Relaxed structures: Ge2C3

In Ge2C3, every Ge atom was replaced by Si or Sn. Each began in the structure of Ge2C3, and the atoms and the lattice relaxed within its symmetry.

Ge2C3 (Imma), unstable to distortion according to a learned potential, relaxed in r2SCAN+D3(BJ):
{"group": "Imma", "cell": {"a": 2.566, "b": 21.15, "c": 4.515}, "sites": [["C", "4e", 0, 0.25, 0.162], ["C", "8h", 0, 0, 0.8333], ["Ge", "8h", 0, 0.1582, 0.9949]]}

Ge2C3 (Imma), unstable to distortion according to a learned potential, relaxed in rVV10:
{"group": "Imma", "cell": {"a": 2.6, "b": 21.794, "c": 4.576}, "sites": [["C", "4e", 0, 0.25, 0.8321], ["C", "8h", 0, 0, 0.8331], ["Ge", "8h", 0, 0.1579, 0.0051]]}

Ge2C3 (Imma), unstable to distortion according to a learned potential, relaxed in r2SCAN+D3(BJ)-ATM:
{"group": "Imma", "cell": {"a": 2.567, "b": 21.297, "c": 4.517}, "sites": [["C", "4e", 0, 0.25, 0.1622], ["C", "8h", 0, 0, 0.8333], ["Ge", "8h", 0, 0.1588, 0.9949]]}

Ge2C3 (Imma), unstable to distortion according to a learned potential, relaxed in HSE06+D3(BJ):
{"group": "Imma", "cell": {"a": 2.555, "b": 20.361, "c": 4.5}, "sites": [["C", "4e", 0, 0.25, 0.8391], ["C", "8h", 0, 0, 0.1663], ["Ge", "8h", 0, 0.1561, 0.0067]]}

Si2C3 (Imma), unstable to distortion according to a learned potential, relaxed in r2SCAN+D3(BJ):
{"group": "Imma", "cell": {"a": 2.507, "b": 20.213, "c": 4.336}, "sites": [["C", "4e", 0, 0.25, 0.8504], ["C", "8h", 0, 0.0002, 0.1666], ["Si", "8h", 0, 0.1598, 0.0068]]}

Si2C3 (Imma), unstable to distortion according to a learned potential, relaxed in rVV10:
{"group": "Imma", "cell": {"a": 2.53, "b": 20.702, "c": 4.39}, "sites": [["C", "4e", 0, 0.25, 0.1522], ["C", "8h", 0, 0.0001, 0.8333], ["Si", "8h", 0, 0.1607, 0.9932]]}

Si2C3 (Imma), unstable to distortion according to a learned potential, relaxed in r2SCAN+D3(BJ)-ATM:
{"group": "Imma", "cell": {"a": 2.509, "b": 20.352, "c": 4.337}, "sites": [["C", "4e", 0, 0.25, 0.1497], ["C", "8h", 0, 0.0001, 0.8333], ["Si", "8h", 0, 0.1603, 0.9931]]}

Si2C3 (Imma), unstable to distortion according to a learned potential, relaxed in HSE06+D3(BJ):
{"group": "Imma", "cell": {"a": 2.493, "b": 19.369, "c": 4.331}, "sites": [["C", "4e", 0, 0.25, 0.8505], ["C", "8h", 0, 0.0006, 0.1663], ["Si", "8h", 0, 0.157, 0.0091]]}

Sn2C3 (Imma), unstable to distortion according to a learned potential, relaxed in rVV10:
{"group": "Imma", "cell": {"a": 2.697, "b": 29.265, "c": 4.937}, "sites": [["C", "4e", 0, 0.25, 0.2493], ["C", "8h", 0, 0, 0.1702], ["Sn", "8h", 0, 0.1294, 0.9996]]}

Sn2C3 (Imma), unstable to distortion according to a learned potential, relaxed in r2SCAN+D3(BJ)-ATM:
{"group": "Imma", "cell": {"a": 2.655, "b": 30.134, "c": 4.884}, "sites": [["C", "4e", 0, 0.25, 0.2497], ["C", "8h", 0, 0, 0.1699], ["Sn", "8h", 0, 0.1276, 0.9998]]}

Sn2C3 (Imma), unstable to distortion according to a learned potential, relaxed in HSE06+D3(BJ) (doubtful: it relaxed to a cell whose proportions differ from the given one's by over 8%):
{"group": "Imma", "cell": {"a": 2.671, "b": 26.647, "c": 4.819}, "sites": [["C", "4e", 0, 0.25, 0.7526], ["C", "8h", 0, 0.0001, 0.8311], ["Sn", "8h", 0, 0.1327, 0.0008]]}

Si2C3 (Imma), held on the lattice of Ge2C3, relaxed in r2SCAN+D3(BJ):
{"group": "Imma", "cell": {"a": 2.566, "b": 21.148, "c": 4.515}, "sites": [["C", "4e", 0, 0.25, 0.1538], ["C", "8h", 0, 0.0001, 0.8333], ["Si", "8h", 0, 0.1642, 0.9922]]}

Si2C3 (Imma), held on the lattice of Ge2C3, relaxed in rVV10:
{"group": "Imma", "cell": {"a": 2.6, "b": 21.814, "c": 4.576}, "sites": [["C", "4e", 0, 0.25, 0.1565], ["C", "8h", 0, 0, 0.8331], ["Si", "8h", 0, 0.1657, 0.9921]]}

Si2C3 (Imma), held on the lattice of Ge2C3, relaxed in r2SCAN+D3(BJ)-ATM:
{"group": "Imma", "cell": {"a": 2.567, "b": 21.288, "c": 4.517}, "sites": [["C", "4e", 0, 0.25, 0.8461], ["C", "8h", 0, 0.0001, 0.1668], ["Si", "8h", 0, 0.1648, 0.008]]}

Si2C3 (Imma), held on the lattice of Ge2C3, relaxed in HSE06+D3(BJ):
{"group": "Imma", "cell": {"a": 2.555, "b": 20.356, "c": 4.501}, "sites": [["C", "4e", 0, 0.25, 0.846], ["C", "8h", 0, 0.0002, 0.1665], ["Si", "8h", 0, 0.1618, 0.0108]]}
